Computed properties of HfWTi2O8 (C222)

The starting structure is that of TiO2 (I4_1/amd), with 1/4 of the Ti replaced by Hf and 1/4 of the Ti replaced by W in one ordered arrangement.

How was it computed?
Structure relaxed by PBEsol in the program VASP. Also run on that structure: r2SCAN (VASP). Relaxed separately: the machine-learned potential PET-OMat-S.

Computing times, on virtual CPUs of a shared server
Method | k-points | One run
PBEsol (VASP) | 6×6×6 | 3 min on 6 CPUs
r2SCAN (VASP) | 6×6×6 | 4.2 min on 12 CPUs
PET-OMat-S | n/a | under 1 s on 1 CPU
One run is the wall time to compute the 12-atom cell from scratch, at fixed geometry with those k-points, plus any analysis of its bands, orbitals and charges, which differs between methods.

The density of states is a broadened average over interpolated bands, and can be 20% or more from the value at the Fermi level itself. PBEsol often misses the gap of magnetic compounds like this one. Bulk HfWTi2O8 was computed with parallel spins. At its relaxed geometry under PBEsol, one antiparallel start ends about 20 meV per magnetic atom higher, and no other order was tried. The k-mesh alone can make changes of about 3% in the density of states, so its trend here is hardly resolved.

Where are the atoms?
{"space_group": "C222 (No. 21)", "abc_angstrom": [5.518, 9.743, 5.516], "angles": [90, 90, 90], "sites": [["O", "8l", 0.2455, 0.0434, 0.2433], ["O", "4g", 0, 0.2019, 0], ["O", "4h", 0, 0.2865, 0.5], ["Ti", "4k", 0.25, 0.25, 0.2581], ["Hf", "2c", 0, 0.5, 0.5], ["W", "2a", 0, 0, 0]]}

What is known of its stability?
At 0 K, PET-OMat-S finds it unstable, with imaginary vibration at the zone centre (down to 71i cm⁻¹).

What does the calculation predict?
Property | Method and value
Formation energy (eV/atom) | PBEsol gives −2.885
Spin moment per atom (μB) | PBEsol gives 0.13, r2SCAN gives 0.17
Volume per atom (Å³) | PBEsol gives 12.36, PET-OMat-S gives 12.93
Density of states within 0.4 eV of E_F (states/eV per atom) | PBEsol gives 0.49, r2SCAN gives 0.33

It has no band gap in PBEsol, and the states at the Fermi level are mainly Ti d and W d.